Relaxed structures: TaNi2Al3

In TaNi2Al3, a fraction x of the Al atoms was replaced by Ge. Every composition used one cell of 12 atoms with 6 of these sites, and the atoms and the lattice relaxed.

TaNi2Al3 (P4/mmm), relaxed in r2SCAN (our DFT code):
{"group": "P4/mmm", "cell": {"a": 2.864, "c": 9.72}, "sites": [["Al", "1d", 0.5, 0.5, 0.5], ["Al", "2h", 0.5, 0.5, 0.2071], ["Ni", "2g", 0, 0, 0.352], ["Ta", "1a", 0, 0, 0]]}

TaNi2Al3 (P4/mmm), relaxed in PBEsol (our DFT code):
{"group": "P4/mmm", "cell": {"a": 2.852, "c": 9.744}, "sites": [["Al", "1d", 0.5, 0.5, 0.5], ["Al", "2h", 0.5, 0.5, 0.2062], ["Ni", "2g", 0, 0, 0.3516], ["Ta", "1a", 0, 0, 0]]}

TaNi2Al3 (P4/mmm), relaxed in BEEF-vdW (VASP):
{"group": "P4/mmm", "cell": {"a": 2.889, "c": 9.824}, "sites": [["Al", "1d", 0.5, 0.5, 0.5], ["Al", "2h", 0.5, 0.5, 0.205], ["Ni", "2g", 0, 0, 0.3511], ["Ta", "1a", 0, 0, 0]]}

TaNi2Al3 (P4/mmm), relaxed in HSE06 (our DFT code):
{"group": "P4/mmm", "cell": {"a": 2.866, "c": 9.719}, "sites": [["Al", "1d", 0.5, 0.5, 0.5], ["Al", "2h", 0.5, 0.5, 0.2069], ["Ni", "2g", 0, 0, 0.3512], ["Ta", "1a", 0, 0, 0]]}

TaNi2Al3 (P4/mmm), relaxed in HSEsol (our DFT code):
{"group": "P4/mmm", "cell": {"a": 2.846, "c": 9.653}, "sites": [["Al", "1d", 0.5, 0.5, 0.5], ["Al", "2h", 0.5, 0.5, 0.2073], ["Ni", "2g", 0, 0, 0.3514], ["Ta", "1a", 0, 0, 0]]}

TaNi2Al2Ge (I4/mmm), relaxed in PBEsol (our DFT code):
{"group": "I4/mmm", "cell": {"a": 3.993, "c": 19.915}, "sites": [["Al", "2a", 0, 0, 0], ["Al", "2b", 0, 0, 0.5], ["Al", "4e", 0, 0, 0.1463], ["Ge", "4e", 0, 0, 0.3507], ["Ni", "8g", 0, 0.5, 0.0744], ["Ta", "4d", 0, 0.5, 0.25]]}

TaNi2Al2Ge (I4/mmm), relaxed in BEEF-vdW (VASP):
{"group": "I4/mmm", "cell": {"a": 4.04, "c": 20.211}, "sites": [["Al", "2a", 0, 0, 0], ["Al", "2b", 0, 0, 0.5], ["Al", "4e", 0, 0, 0.1466], ["Ge", "4e", 0, 0, 0.3501], ["Ni", "8g", 0, 0.5, 0.0741], ["Ta", "4d", 0, 0.5, 0.25]]}

TaNi2Al2Ge (I4/mmm), relaxed in HSE06 (our DFT code):
{"group": "I4/mmm", "cell": {"a": 3.992, "c": 20.038}, "sites": [["Al", "2a", 0, 0, 0], ["Al", "2b", 0, 0, 0.5], ["Al", "4e", 0, 0, 0.1453], ["Ge", "4e", 0, 0, 0.3511], ["Ni", "8g", 0, 0.5, 0.0741], ["Ta", "4d", 0, 0.5, 0.25]]}

TaNi2Al2Ge (I4/mmm), relaxed in HSEsol (our DFT code):
{"group": "I4/mmm", "cell": {"a": 3.962, "c": 19.878}, "sites": [["Al", "2a", 0, 0, 0], ["Al", "2b", 0, 0, 0.5], ["Al", "4e", 0, 0, 0.1451], ["Ge", "4e", 0, 0, 0.3514], ["Ni", "8g", 0, 0.5, 0.0743], ["Ta", "4d", 0, 0.5, 0.25]]}

TaNi2AlGe2 (I4mm), unstable to distortion according to a learned potential, relaxed in PBEsol (our DFT code):
{"group": "I4mm", "cell": {"a": 4.049, "c": 19.679}, "sites": [["Al", "2a", 0, 0, 0.2505], ["Al", "2a", 0, 0, 0.8974], ["Ge", "2a", 0, 0, 0.101], ["Ge", "2a", 0, 0, 0.3988], ["Ge", "2a", 0, 0, 0.6004], ["Ge", "2a", 0, 0, 0.7523], ["Ni", "4b", 0, 0.5, 0.1778], ["Ni", "4b", 0, 0.5, 0.3236], ["Ta", "4b", 0, 0.5, 0.4985]]}

TaNi2AlGe2 (I4mm), unstable to distortion according to a learned potential, relaxed in BEEF-vdW (VASP):
{"group": "I4mm", "cell": {"a": 4.106, "c": 20.012}, "sites": [["Al", "2a", 0, 0, 0.2507], ["Al", "2a", 0, 0, 0.8977], ["Ge", "2a", 0, 0, 0.0998], ["Ge", "2a", 0, 0, 0.3992], ["Ge", "2a", 0, 0, 0.5994], ["Ge", "2a", 0, 0, 0.7524], ["Ni", "4b", 0, 0.5, 0.1783], ["Ni", "4b", 0, 0.5, 0.324], ["Ta", "4b", 0, 0.5, 0.498]]}

TaNi2AlGe2 (I4mm), unstable to distortion according to a learned potential, relaxed in HSE06 (our DFT code):
{"group": "I4mm", "cell": {"a": 4.054, "c": 19.723}, "sites": [["Al", "2a", 0, 0, 0.2506], ["Al", "2a", 0, 0, 0.8964], ["Ge", "2a", 0, 0, 0.1012], ["Ge", "2a", 0, 0, 0.3985], ["Ge", "2a", 0, 0, 0.6012], ["Ge", "2a", 0, 0, 0.7523], ["Ni", "4b", 0, 0.5, 0.1783], ["Ni", "4b", 0, 0.5, 0.3231], ["Ta", "4b", 0, 0.5, 0.4986]]}

TaNi2AlGe2 (I4mm), unstable to distortion according to a learned potential, relaxed in HSEsol (our DFT code):
{"group": "I4mm", "cell": {"a": 4.018, "c": 19.567}, "sites": [["Al", "2a", 0, 0, 0.2505], ["Al", "2a", 0, 0, 0.8963], ["Ge", "2a", 0, 0, 0.1017], ["Ge", "2a", 0, 0, 0.3983], ["Ge", "2a", 0, 0, 0.6016], ["Ge", "2a", 0, 0, 0.7522], ["Ni", "4b", 0, 0.5, 0.1779], ["Ni", "4b", 0, 0.5, 0.3229], ["Ta", "4b", 0, 0.5, 0.4988]]}

Ta2Ni4AlGe5 (I4/mmm), unstable to distortion according to a learned potential, relaxed in r2SCAN (our DFT code):
{"group": "I4/mmm", "cell": {"a": 4.115, "c": 19.413}, "sites": [["Al", "2a", 0, 0, 0], ["Ge", "2b", 0, 0, 0.5], ["Ge", "4e", 0, 0, 0.1478], ["Ge", "4e", 0, 0, 0.3497], ["Ni", "8g", 0, 0.5, 0.0728], ["Ta", "4d", 0, 0.5, 0.25]]}

Ta2Ni4AlGe5 (I4/mmm), unstable to distortion according to a learned potential, relaxed in PBEsol (our DFT code):
{"group": "I4/mmm", "cell": {"a": 4.092, "c": 19.486}, "sites": [["Al", "2a", 0, 0, 0], ["Ge", "2b", 0, 0, 0.5], ["Ge", "4e", 0, 0, 0.1483], ["Ge", "4e", 0, 0, 0.3494], ["Ni", "8g", 0, 0.5, 0.0729], ["Ta", "4d", 0, 0.5, 0.25]]}

Ta2Ni4AlGe5 (I4/mmm), unstable to distortion according to a learned potential, relaxed in BEEF-vdW (VASP):
{"group": "I4/mmm", "cell": {"a": 4.147, "c": 19.892}, "sites": [["Al", "2a", 0, 0, 0], ["Ge", "2b", 0, 0, 0.5], ["Ge", "4e", 0, 0, 0.149], ["Ge", "4e", 0, 0, 0.3488], ["Ni", "8g", 0, 0.5, 0.0726], ["Ta", "4d", 0, 0.5, 0.25]]}

Ta2Ni4AlGe5 (I4/mmm), unstable to distortion according to a learned potential, relaxed in HSE06 (our DFT code):
{"group": "I4/mmm", "cell": {"a": 4.098, "c": 19.552}, "sites": [["Al", "2a", 0, 0, 0], ["Ge", "2b", 0, 0, 0.5], ["Ge", "4e", 0, 0, 0.148], ["Ge", "4e", 0, 0, 0.3503], ["Ni", "8g", 0, 0.5, 0.072], ["Ta", "4d", 0, 0.5, 0.25]]}

Ta2Ni4AlGe5 (I4/mmm), unstable to distortion according to a learned potential, relaxed in HSEsol (our DFT code):
{"group": "I4/mmm", "cell": {"a": 4.063, "c": 19.367}, "sites": [["Al", "2a", 0, 0, 0], ["Ge", "2b", 0, 0, 0.5], ["Ge", "4e", 0, 0, 0.1478], ["Ge", "4e", 0, 0, 0.3506], ["Ni", "8g", 0, 0.5, 0.0721], ["Ta", "4d", 0, 0.5, 0.25]]}

TaNi2Ge3 (P4/mmm), relaxed in r2SCAN (our DFT code):
{"group": "P4/mmm", "cell": {"a": 2.974, "c": 9.492}, "sites": [["Ge", "1d", 0.5, 0.5, 0.5], ["Ge", "2h", 0.5, 0.5, 0.1959], ["Ni", "2g", 0, 0, 0.3357], ["Ta", "1a", 0, 0, 0]]}

TaNi2Ge3 (P4/mmm), relaxed in PBEsol (our DFT code):
{"group": "P4/mmm", "cell": {"a": 2.969, "c": 9.414}, "sites": [["Ge", "1d", 0.5, 0.5, 0.5], ["Ge", "2h", 0.5, 0.5, 0.195], ["Ni", "2g", 0, 0, 0.3361], ["Ta", "1a", 0, 0, 0]]}

TaNi2Ge3 (P4/mmm), relaxed in BEEF-vdW (VASP):
{"group": "P4/mmm", "cell": {"a": 2.966, "c": 10.104}, "sites": [["Ge", "1d", 0.5, 0.5, 0.5], ["Ge", "2h", 0.5, 0.5, 0.1905], ["Ni", "2g", 0, 0, 0.3198], ["Ta", "1a", 0, 0, 0]]}

TaNi2Ge3 (P4/mmm), relaxed in HSE06 (our DFT code):
{"group": "P4/mmm", "cell": {"a": 2.933, "c": 9.715}, "sites": [["Ge", "1d", 0.5, 0.5, 0.5], ["Ge", "2h", 0.5, 0.5, 0.198], ["Ni", "2g", 0, 0, 0.3425], ["Ta", "1a", 0, 0, 0]]}

TaNi2Ge3 (P4/mmm), relaxed in HSEsol (our DFT code):
{"group": "P4/mmm", "cell": {"a": 2.912, "c": 9.585}, "sites": [["Ge", "1d", 0.5, 0.5, 0.5], ["Ge", "2h", 0.5, 0.5, 0.1988], ["Ni", "2g", 0, 0, 0.3437], ["Ta", "1a", 0, 0, 0]]}
